Relaxed structures: Tl2ZnTiS4

In Tl2ZnTiS4, every Ti atom was replaced by Si, Zr, Sn or Hf. Each began in the structure of Tl2ZnTiS4, and the atoms and the lattice relaxed within its symmetry.

Tl2ZnTiS4 (C2/m), unstable to distortion according to a learned potential, relaxed in PBE (VASP):
{"group": "C2/m", "cell": {"a": 14.861, "b": 3.609, "c": 6.708, "beta": 97.08}, "sites": [["S", "4i", 0.08, 0.5, 0.8478], ["S", "4i", 0.099, 0, 0.3998], ["Ti", "2d", 0, 0.5, 0.5], ["Tl", "4i", 0.2379, 0, 0.7592], ["Zn", "2a", 0, 0, 0]]}

Tl2ZnTiS4 (C2/m), unstable to distortion according to a learned potential, relaxed in r2SCAN (GPAW):
{"group": "C2/m", "cell": {"a": 14.918, "b": 3.587, "c": 6.56, "beta": 97.09}, "sites": [["S", "4i", 0.0817, 0.5, 0.8512], ["S", "4i", 0.0977, 0, 0.3928], ["Ti", "2d", 0, 0.5, 0.5], ["Tl", "4i", 0.2346, 0, 0.7582], ["Zn", "2a", 0, 0, 0]]}

Tl2ZnHfS4 (C2/m), unstable to distortion according to a learned potential, relaxed in r2SCAN (GPAW):
{"group": "C2/m", "cell": {"a": 15.182, "b": 3.677, "c": 6.664, "beta": 96.47}, "sites": [["Hf", "2d", 0, 0.5, 0.5], ["S", "4i", 0.0822, 0.5, 0.8593], ["S", "4i", 0.1015, 0, 0.3901], ["Tl", "4i", 0.2312, 0, 0.7616], ["Zn", "2a", 0, 0, 0]]}

Tl2ZnSiS4 (C2/m), held on the lattice of Tl2ZnTiS4, relaxed in PBE (VASP):
{"group": "C2/m", "cell": {"a": 14.86, "b": 3.609, "c": 6.708, "beta": 97.08}, "sites": [["S", "4i", 0.0755, 0.5, 0.8262], ["S", "4i", 0.0931, 0, 0.4012], ["Si", "2d", 0, 0.5, 0.5], ["Tl", "4i", 0.2328, 0, 0.7599], ["Zn", "2a", 0, 0, 0]]}
